Relaxed structures: CdZnTe2

In CdZnTe2, one Cd atom in 9 (site 3 of 3) was replaced by Al, Cu or In. All runs used one cell of 36 atoms, in which the atoms and the lattice relaxed.

Al substituting for Cd (site 3 of 3) in CdZnTe2 (P3m1), 1 in 9, relaxed in PBEsol (VASP):
{"group": "P31m", "cell": {"a": 7.701, "c": 21.799}, "sites": [["Al", "1a", 0, 0, 0.1553], ["Cd", "2b", "1/3", "2/3", 0.1532], ["Cd", "3c", 0, 0.3275, 0.3322], ["Cd", "3c", 0, 0.6664, 0.5092], ["Te", "1a", 0, 0, 0.0326], ["Te", "1a", 0, 0, 0.5569], ["Te", "2b", "1/3", "2/3", 0.0261], ["Te", "2b", "1/3", "2/3", 0.5571], ["Te", "3c", 0, 0.3182, 0.2013], ["Te", "3c", 0, 0.3337, 0.7135], ["Te", "3c", 0, 0.6623, 0.3797], ["Te", "3c", 0, 0.6688, 0.8708], ["Zn", "1a", 0, 0, 0.6785], ["Zn", "2b", "1/3", "2/3", 0.6785], ["Zn", "3c", 0, 0.3349, 0.8345], ["Zn", "3c", 0, 0.6652, 0.991]]}

Cu substituting for Cd (site 3 of 3) in CdZnTe2 (P3m1), 1 in 9, relaxed in PBEsol (VASP):
{"group": "P31m", "cell": {"a": 7.621, "c": 21.752}, "sites": [["Cd", "2b", "1/3", "2/3", 0.8419], ["Cd", "3c", 0, 0.3339, 0.4939], ["Cd", "3c", 0, 0.6689, 0.6735], ["Cu", "1a", 0, 0, 0.8458], ["Te", "1a", 0, 0, 0.4438], ["Te", "1a", 0, 0, 0.9632], ["Te", "2b", "1/3", "2/3", 0.4434], ["Te", "2b", "1/3", "2/3", 0.9709], ["Te", "3c", 0, 0.3325, 0.1271], ["Te", "3c", 0, 0.3353, 0.6219], ["Te", "3c", 0, 0.6666, 0.2856], ["Te", "3c", 0, 0.6926, 0.8007], ["Zn", "1a", 0, 0, 0.3228], ["Zn", "2b", "1/3", "2/3", 0.3226], ["Zn", "3c", 0, 0.3271, 0.0054], ["Zn", "3c", 0, 0.6664, 0.1642]]}

In substituting for Cd (site 3 of 3) in CdZnTe2 (P3m1), 1 in 9, relaxed in PBEsol (VASP):
{"group": "P31m", "cell": {"a": 7.698, "c": 22.012}, "sites": [["Cd", "2b", "1/3", "2/3", 0.1531], ["Cd", "3c", 0, 0.3329, 0.5099], ["Cd", "3c", 0, 0.6655, 0.3347], ["In", "1a", 0, 0, 0.1543], ["Te", "1a", 0, 0, 0.0216], ["Te", "1a", 0, 0, 0.5579], ["Te", "2b", "1/3", "2/3", 0.0261], ["Te", "2b", "1/3", "2/3", 0.5576], ["Te", "3c", 0, 0.3322, 0.3823], ["Te", "3c", 0, 0.3341, 0.869], ["Te", "3c", 0, 0.6588, 0.2067], ["Te", "3c", 0, 0.6668, 0.7131], ["Zn", "1a", 0, 0, 0.6775], ["Zn", "2b", "1/3", "2/3", 0.6774], ["Zn", "3c", 0, 0.3363, 0.9883], ["Zn", "3c", 0, 0.6669, 0.8328]]}
